Ta2WReP4 (P-6m2)

This crystal was modelled from Ta2WMoP4 (P-6m2; itself made from MoP by substitution) by replacing Mo by Re.

r2SCAN: meta-GGA DFT (our DFT code), gave the structure
PBEsol: plane-wave DFT (our DFT code), relaxed for itself

Computing times, on virtual CPUs of a shared AMD EPYC server
Method | k-points | One run
r2SCAN (our DFT code) | 12×12×3 | 53 s on 1 CPU
PBEsol (our DFT code) | 12×12×3 | 18 s on 1 CPU
rSCAN (GPAW) | 12×12×3 | not given
HSE06 (our DFT code) | 10×10×3 | 40 s on 4 CPUs
RPA@r2SCAN (VASP) | n/a | not given
One run is the wall time to compute the 8-atom cell from scratch, at fixed geometry with those k-points, plus any analysis of its bands, orbitals and charges, which differs between methods. The RPA's time for a cell covers about twenty starts of its program, on the primitive cell and several k-meshes, which count as one run.

The formation energy's elemental references include orthorhombic P. The resistivity is only the part that phonons cause in a perfect, ordered crystal, by the Boltzmann equation with harmonic phonons and no thermal expansion. In tests, half of 74 compounds measured 1.1 to 2 times r2SCAN's value, or 1.2 to 2.1 times PBEsol's, in part from their defects. A quarter measured more, carbides often several times as much, and a few about a third less than was computed. Spin-orbit coupling is left out, and can matter with Re or Ta or W: in tests with Ta, W, Re, Ir and Pt, leaving it out put the resistivity 4 to 36% low. The mean over directions is the inverse of the mean conductivity, and is near a polycrystal's value.

data_Ta2WReP4
_symmetry_space_group_name_H-M 'P-6m2'
_symmetry_Int_Tables_number 187
_cell_length_a 3.273
_cell_length_b 3.273
_cell_length_c 12.876
_cell_angle_alpha 90
_cell_angle_beta 90
_cell_angle_gamma 120
loop_
_atom_site_label
_atom_site_fract_x
_atom_site_fract_y
_atom_site_fract_z
P1 0 0 0.1192
P2 0 0 0.377
Re1 0.6667 0.3333 0
Ta1 0.6667 0.3333 0.2465
W1 0.6667 0.3333 0.5

Formation energy (eV/atom): r2SCAN gives −0.632, PBEsol gives −0.674
Volume per atom (Å³): r2SCAN gives 14.94, PBEsol gives 14.69
Resistivity from phonons at 300 K (mean over directions), in μΩ cm: r2SCAN gives 28.2, PBEsol gives 24.5
Bulk modulus (GPa): PBEsol gives 238

It has no band gap in r2SCAN, and the states at the Fermi level are mainly Ta d and Re d. It has none in HSE06 either.

At 0 K, r2SCAN finds no imaginary vibration in a supercell of 400 atoms, though the machine-learned potential SevenNet-l3i5 finds it unstable, with imaginary vibration in a supercell of 32 atoms (down to 85i cm⁻¹). The RPA's numerical error is about 5 meV per atom in a crystal with a clear gap and 15 in one without, or at times three times that, so it doesn't resolve smaller differences. In RPA@r2SCAN (VASP), at the r2SCAN geometry, this crystal's formation energy from the elements is −0.608 eV/atom.